Relaxed structures: Ca2NBr

Biaxial strain was applied to Ca2NBr in the (0001) plane. Positive strain is tensile. Indices refer to the conventional cell of the ordered crystal (R-3m). The atoms and the rest of the lattice relaxed, so that the only stress is the imposed one.

Ca2NBr (R-3m), relaxed in PBEsol (ABINIT):
{"group": "R-3m", "cell": {"a": 3.662, "c": 20.432}, "sites": [["Br", "3a", 0, 0, 0], ["Ca", "6c", 0, 0, 0.2258], ["N", "3b", 0, 0, 0.5]]}

Ca2NBr (R-3m), +0.75% biaxial strain in the (0001) plane, relaxed in PBEsol (ABINIT):
{"group": "R-3m", "cell": {"a": 3.69, "c": 20.352}, "sites": [["Br", "3a", 0, 0, 0], ["Ca", "6c", 0, 0, 0.2258], ["N", "3b", 0, 0, 0.5]]}

Ca2NBr (R-3m), +1.5% biaxial strain in the (0001) plane, relaxed in PBEsol (ABINIT):
{"group": "R-3m", "cell": {"a": 3.717, "c": 20.272}, "sites": [["Br", "3a", 0, 0, 0], ["Ca", "6c", 0, 0, 0.2258], ["N", "3b", 0, 0, 0.5]]}

Ca2NBr (R-3m), +2.25% biaxial strain in the (0001) plane, relaxed in PBEsol (ABINIT):
{"group": "R-3m", "cell": {"a": 3.744, "c": 20.192}, "sites": [["Br", "3a", 0, 0, 0], ["Ca", "6c", 0, 0, 0.2257], ["N", "3b", 0, 0, 0.5]]}

Ca2NBr (R-3m), +2.25% biaxial strain in the (0001) plane, other dimensions held, relaxed in PBEsol (ABINIT):
{"group": "R-3m", "cell": {"a": 3.744, "c": 20.432}, "sites": [["Br", "3a", 0, 0, 0], ["Ca", "6c", 0, 0, 0.2254], ["N", "3b", 0, 0, 0.5]]}
